Relaxed structures: TiO2

The amount of F in TiO2 was varied, by putting it in place of one O atom in cells of 27 and 9 atoms. In each cell the atoms and the lattice relaxed.

F substituting for O in TiO2 (P6422), 5.56% F, spin-polarized, relaxed in r2SCAN:
27
Lattice="2.8697 -4.9017 6.2635 2.9123 5.0443 6.3566 -5.6799 0.0344 6.2635" pbc="T T T"
Ti -2.703 0.082 4.246
O 1.968 -1.121 5.217
O -1.683 1.112 5.336
Ti 1.47 -2.562 6.214
O 0.009 -2.151 7.186
O 2.832 -2.967 7.346
O 2.85 2.87 7.309
O -0.063 2.354 7.512
Ti -1.347 -2.441 8.362
Ti 1.449 2.672 8.453
O -1.77 -0.919 9.282
O 3.735 -0.94 9.304
O -0.92 -3.76 9.537
O -3.806 1.215 9.507
O 1.786 1.27 9.546
O 1.241 4.149 9.471
Ti -2.795 0.02 10.4
Ti 2.845 0.127 10.466
O 1.819 -0.906 11.54
F -1.654 1.099 11.54
O 4 1.083 11.481
O -0.79 3.974 11.6
Ti 1.437 -2.312 12.614
Ti -1.29 2.627 12.68
O -0.082 -1.966 13.534
O 0.036 2.209 13.798
Ti -1.464 -2.374 14.627

F substituting for O in TiO2 (P6422), 5.56% F, spin-polarized, relaxed in PBEsol:
27
Lattice="2.862 -4.9361 6.2824 2.8964 5.0167 6.3302 -5.7058 0.0105 6.2824" pbc="T T T"
Ti -2.79 0.041 4.243
O 1.863 -1.078 5.197
O -1.762 1.087 5.301
Ti 1.443 -2.52 6.238
O 2.868 -2.865 7.3
O 0.014 -2.142 7.274
O -0.011 2.227 7.432
O 2.874 2.872 7.371
Ti -1.375 -2.476 8.382
Ti 1.438 2.568 8.455
O -1.814 -1.003 9.367
O 3.836 -1.003 9.379
O -3.848 1.122 9.44
O -0.97 -3.847 9.489
O 1.805 1.14 9.499
O 1.118 3.996 9.511
Ti -2.869 -0.019 10.41
Ti 2.868 0.056 10.484
O 1.851 -0.994 11.547
F -1.771 1.097 11.547
O 3.948 1.084 11.511
O -0.933 3.973 11.615
Ti 1.449 -2.4 12.61
Ti -1.354 2.605 12.684
O -0.021 -2.022 13.595
O 0.026 2.184 13.727
Ti -1.44 -2.418 14.639

F substituting for O in TiO2 (P6422), 16.7% F, spin-polarized, relaxed in r2SCAN (doubtful):
9
Lattice="2.8745 -4.9886 -0.1199 2.8831 4.9936 0.2397 0.1322 0.229 6.2243" pbc="T T T"
Ti 4.337 2.432 0.268
O 2.691 2.776 0.944
O 2.713 -2.902 1.281
Ti 4.257 -2.356 2.075
O 3.958 -0.745 2.869
O 1.913 1.427 3.445
Ti 3.033 0.174 4.122
O 2.141 -0.982 5.187
F 4.274 1.116 5.307

F substituting for O in TiO2 (P6422), 16.7% F, spin-polarized, relaxed in PBEsol:
9
Lattice="2.8433 -4.9962 -0.0641 2.9052 5.0319 0.1282 0.0695 0.1203 6.3944" pbc="T T T"
Ti 1.449 -2.489 0.029
O 2.831 2.859 1.052
O 2.799 -2.834 1.152
Ti 4.283 -2.419 2.131
O 3.9 -0.927 3.111
O 1.891 1.231 3.339
Ti 2.926 0.07 4.234
O 1.968 -1.003 5.329
F 4.067 1.14 5.393
